Relaxed structures: Ba3SrNb2O9

Biaxial strain was applied to Ba3SrNb2O9 in the (0001) plane. Positive strain is tensile. The atoms and the rest of the lattice relaxed, so that the only stress is the imposed one.

Ba3SrNb2O9 (P63/mmc), unstable to distortion according to a learned potential, relaxed in r2SCAN (VASP):
{"group": "P6_3/mmc", "cell": {"a": 6.021, "c": 15.898}, "sites": [["Ba", "2b", 0, 0, 0.25], ["Ba", "4f", "1/3", "2/3", 0.6261], ["Nb", "4f", "1/3", "2/3", 0.156], ["O", "6h", 0.0332, 0.5166, 0.25], ["O", "12k", 0.1728, 0.3456, 0.1028], ["Sr", "2a", 0, 0, 0]]}

Ba3SrNb2O9 (P63/mmc), -0.75% biaxial strain in the (0001) plane, relaxed in r2SCAN (VASP):
{"group": "P6_3/mmc", "cell": {"a": 5.976, "c": 16.005}, "sites": [["Ba", "2b", 0, 0, 0.25], ["Ba", "4f", "1/3", "2/3", 0.6263], ["Nb", "4f", "1/3", "2/3", 0.1566], ["O", "6h", 0.0319, 0.516, 0.25], ["O", "12k", 0.1721, 0.3441, 0.1034], ["Sr", "2a", 0, 0, 0]]}

Ba3SrNb2O9 (P63/mmc), -0.75% biaxial strain in the (0001) plane, relaxed in PBE (Quantum ESPRESSO):
{"group": "P6_3/mmc", "cell": {"a": 6.023, "c": 16.114}, "sites": [["Ba", "2b", 0, 0, 0.25], ["Ba", "4f", "1/3", "2/3", 0.6272], ["Nb", "4f", "1/3", "2/3", 0.1565], ["O", "6h", 0.0321, 0.516, 0.25], ["O", "12k", 0.1725, 0.345, 0.103], ["Sr", "2a", 0, 0, 0]]}

Ba3SrNb2O9 (P63/mmc), -1.5% biaxial strain in the (0001) plane, relaxed in r2SCAN (VASP):
{"group": "P6_3/mmc", "cell": {"a": 5.931, "c": 16.111}, "sites": [["Ba", "2b", 0, 0, 0.25], ["Ba", "4f", "1/3", "2/3", 0.6265], ["Nb", "4f", "1/3", "2/3", 0.1572], ["O", "6h", 0.0306, 0.5153, 0.25], ["O", "12k", 0.1713, 0.3426, 0.1039], ["Sr", "2a", 0, 0, 0]]}

Ba3SrNb2O9 (P63/mmc), -1.5% biaxial strain in the (0001) plane, relaxed in PBE (Quantum ESPRESSO):
{"group": "P6_3/mmc", "cell": {"a": 5.977, "c": 16.214}, "sites": [["Ba", "2b", 0, 0, 0.25], ["Ba", "4f", "1/3", "2/3", 0.6272], ["Nb", "4f", "1/3", "2/3", 0.157], ["O", "6h", 0.0308, 0.5154, 0.25], ["O", "12k", 0.1718, 0.3436, 0.1035], ["Sr", "2a", 0, 0, 0]]}

Ba3SrNb2O9 (P63/mmc), -2.25% biaxial strain in the (0001) plane, relaxed in r2SCAN (VASP):
{"group": "P6_3/mmc", "cell": {"a": 5.886, "c": 16.213}, "sites": [["Ba", "2b", 0, 0, 0.25], ["Ba", "4f", "1/3", "2/3", 0.6265], ["Nb", "4f", "1/3", "2/3", 0.1577], ["O", "6h", 0.0293, 0.5146, 0.25], ["O", "12k", 0.1706, 0.3412, 0.1044], ["Sr", "2a", 0, 0, 0]]}

Ba3SrNb2O9 (P63/mmc), -2.25% biaxial strain in the (0001) plane, relaxed in PBE (Quantum ESPRESSO):
{"group": "P6_3/mmc", "cell": {"a": 5.932, "c": 16.31}, "sites": [["Ba", "2b", 0, 0, 0.25], ["Ba", "4f", "1/3", "2/3", 0.6272], ["Nb", "4f", "1/3", "2/3", 0.1576], ["O", "6h", 0.0295, 0.5147, 0.25], ["O", "12k", 0.1711, 0.3422, 0.1039], ["Sr", "2a", 0, 0, 0]]}

Ba3SrNb2O9 (P63/mmc), -2.25% biaxial strain in the (0001) plane, other dimensions held, relaxed in r2SCAN (VASP):
{"group": "P6_3/mmc", "cell": {"a": 5.886, "c": 15.898}, "sites": [["Ba", "2b", 0, 0, 0.25], ["Ba", "4f", "1/3", "2/3", 0.6236], ["Nb", "4f", "1/3", "2/3", 0.1569], ["O", "6h", 0.0285, 0.5142, 0.25], ["O", "12k", 0.1707, 0.3415, 0.103], ["Sr", "2a", 0, 0, 0]]}

Ba3SrNb2O9 (P63/mmc), -2.25% biaxial strain in the (0001) plane, other dimensions held, relaxed in PBE (Quantum ESPRESSO):
{"group": "P6_3/mmc", "cell": {"a": 5.932, "c": 16.009}, "sites": [["Ba", "2b", 0, 0, 0.25], ["Ba", "4f", "1/3", "2/3", 0.6245], ["Nb", "4f", "1/3", "2/3", 0.1568], ["O", "6h", 0.0288, 0.5144, 0.25], ["O", "12k", 0.1712, 0.3424, 0.1026], ["Sr", "2a", 0, 0, 0]]}
